Relaxed structures: GaP

A uniaxial stress strained GaP along [11-20]. Positive strain is tensile. The atoms and the rest of the lattice relaxed, so that the only stress is the imposed one.

GaP (P63mc), -1.2% uniaxial strain along [11-20], relaxed in PBE:
{"group": "Cmc2_1", "cell": {"a": 3.835, "b": 6.747, "c": 6.404}, "sites": [["Ga", "4a", 0, 0.3332, 0.4997], ["P", "4a", 0, 0.335, 0.1263]]}

GaP (P63mc), +1.2% uniaxial strain along [11-20], relaxed in PBE:
{"group": "Cmc2_1", "cell": {"a": 3.928, "b": 6.7, "c": 6.385}, "sites": [["Ga", "4a", 0, 0.3336, 0.0004], ["P", "4a", 0, 0.3316, 0.6256]]}

GaP (P63mc), +2.4% uniaxial strain along [11-20], relaxed in PBE:
{"group": "Cmc2_1", "cell": {"a": 3.975, "b": 6.677, "c": 6.375}, "sites": [["Ga", "4a", 0, 0.3339, 0.0008], ["P", "4a", 0, 0.3297, 0.6252]]}

GaP (P63mc), +2.4% uniaxial strain along [11-20], other dimensions held, relaxed in PBE:
{"group": "Cmc2_1", "cell": {"a": 3.975, "b": 6.724, "c": 6.395}, "sites": [["Ga", "4a", 0, 0.3337, 0.0008], ["P", "4a", 0, 0.3306, 0.6252]]}
